Relaxed structures: SiO2

A uniaxial stress strained SiO2 along [010]. Positive strain is tensile. The atoms and the rest of the lattice relaxed, so that the only stress is the imposed one.

SiO2 (C2221), -1% uniaxial strain along [010], relaxed in PBE (VASP):
{"group": "C222_1", "cell": {"a": 5.044, "b": 8.834, "c": 8.402}, "sites": [["O", "4a", 0.1705, 0.5, 0.5], ["O", "4b", 0, 0.343, 0.25], ["O", "8c", 0.1855, 0.2844, 0.9601], ["Si", "8c", 0.0727, 0.3352, 0.4371]]}

SiO2 (C2221), +1% uniaxial strain along [010], relaxed in PBE (VASP):
{"group": "C222_1", "cell": {"a": 5.047, "b": 9.013, "c": 8.362}, "sites": [["O", "4a", 0.1599, 0.5, 0.5], ["O", "4b", 0, 0.3429, 0.25], ["O", "8c", 0.1742, 0.2765, 0.9579], ["Si", "8c", 0.076, 0.3357, 0.4375]]}

SiO2 (C2221), +2% uniaxial strain along [010], relaxed in PBE (VASP):
{"group": "C222_1", "cell": {"a": 5.04, "b": 9.102, "c": 8.319}, "sites": [["O", "4a", 0.157, 0.5, 0.5], ["O", "4b", 0, 0.3425, 0.25], ["O", "8c", 0.1627, 0.2713, 0.9554], ["Si", "8c", 0.081, 0.3359, 0.4378]]}

SiO2 (C2221), +2% uniaxial strain along [010], other dimensions held, relaxed in PBE (VASP):
{"group": "C222_1", "cell": {"a": 5.045, "b": 9.102, "c": 8.379}, "sites": [["O", "4a", 0.1504, 0.5, 0.5], ["O", "4b", 0, 0.3425, 0.25], ["O", "8c", 0.1714, 0.2724, 0.9583], ["Si", "8c", 0.075, 0.336, 0.4375]]}
